Crystal record: Ga3InB2N6 (P3m1)

Ga3InB2N6 was modelled from Ga3AlB2N6 (P3m1; itself made from BN by substitution) by replacing Al by In.

The geometry is from rev-vdW-DF2 (VASP, 520 eV cutoff) under symmetry constraints.

Computing times, on virtual CPUs of a shared server
Method | k-points | One run
rev-vdW-DF2 (VASP) | 12×12×2 | 3.3 min on 2 CPUs
One run is the wall time to compute the 12-atom cell from scratch, at fixed geometry with those k-points, plus any analysis of its bands, orbitals and charges, which differs between methods.

An atom moved by 1.3 Å as the cell relaxed, so its bonds may not be those that it was built with. The cell's proportions changed by 22% as it relaxed. A machine-learned potential finds that this structure, once disturbed, distorts and gains at least 703 meV per atom. The density of states is a broadened average over interpolated bands, and can be 20% or more from the value at the Fermi level itself.

Property | rev-vdW-DF2
Formation energy (eV/atom) | 0.176
Volume per atom (Å³) | 11.15
Density of states within 0.4 eV of E_F (states/eV per atom) | 0.35

It has no band gap in rev-vdW-DF2, and the states at the Fermi level are mainly N p.

In rev-vdW-DF2 it is unstable against its elements.

The crystal is trigonal, P3m1 (No. 156), with a = 2.877 Å, c = 18.658 Å. Its sites are B 1a (0, 0, 0.9774), 1a (0, 0, 0.6509); N 1b (1/3, 2/3, 0.9796), 1c (2/3, 1/3, 1/4), 1b (1/3, 2/3, 0.3759), 1c (2/3, 1/3, 0.5260), 1b (1/3, 2/3, 0.6599), 1c (2/3, 1/3, 0.8259); In 1b (1/3, 2/3, 0.1646); Ga 1a (0, 0, 0.3201), 1b (1/3, 2/3, 0.4788), 1b (1/3, 2/3, 0.7910).